Zr8In4AlGa3 (I4/mmm)

This crystal was built from Zr2InAl (P4/mmm) by replacing 75% of the Al by Ga in an ordered pattern.

The geometry is from r2SCAN (VASP, 450 eV cutoff) under symmetry constraints. Values from PBEsol (VASP) and the machine-learned potential PET-MAD-S 1.6 follow a separate relaxation.

Computing times, on virtual CPUs of a shared AMD EPYC server
Method | k-points | One run
r2SCAN (VASP) | 5×5×5 | 4 min on 12 CPUs
PBEsol (VASP) | 5×5×5 | 3.6 min on 4 CPUs
r2SCAN-L (VASP) | 5×5×5 | 9.8 min on 4 CPUs
PET-MAD-S 1.6 | n/a | under 1 s on 1 CPU
One run is the wall time to compute the 16-atom cell from scratch, at fixed geometry with those k-points, plus any analysis of its bands, orbitals and charges, which differs between methods.

The density of states is a broadened average over interpolated bands, and can be 20% or more from the value at the Fermi level itself.

Property | r2SCAN | PBEsol | PET-MAD-S 1.6
Formation energy (eV/atom) | −0.514 | −0.484 | −0.505
Volume per atom (Å³) | 20.35 | 19.78 | 20.36
Bulk modulus (GPa) | n/a | n/a | 93
Density of states within 0.4 eV of E_F (states/eV per atom) | 0.56 | 0.61 | n/a

It has no band gap in r2SCAN, and the states at the Fermi level are mainly Zr d.

At 0 K, PET-MAD-S 1.6 finds no imaginary vibration in a supercell of 64 atoms.

The crystal is tetragonal, I4/mmm (No. 139), with a = 6.152 Å, c = 17.210 Å. Its sites are Ga 2b (0, 0, 1/2), 4c (0, 1/2, 0); Al 2a (0, 0, 0); Zr 16m (0.251, 0.251, 0.1139); In 4e (0, 0, 0.2498), 4d (0, 1/2, 1/4).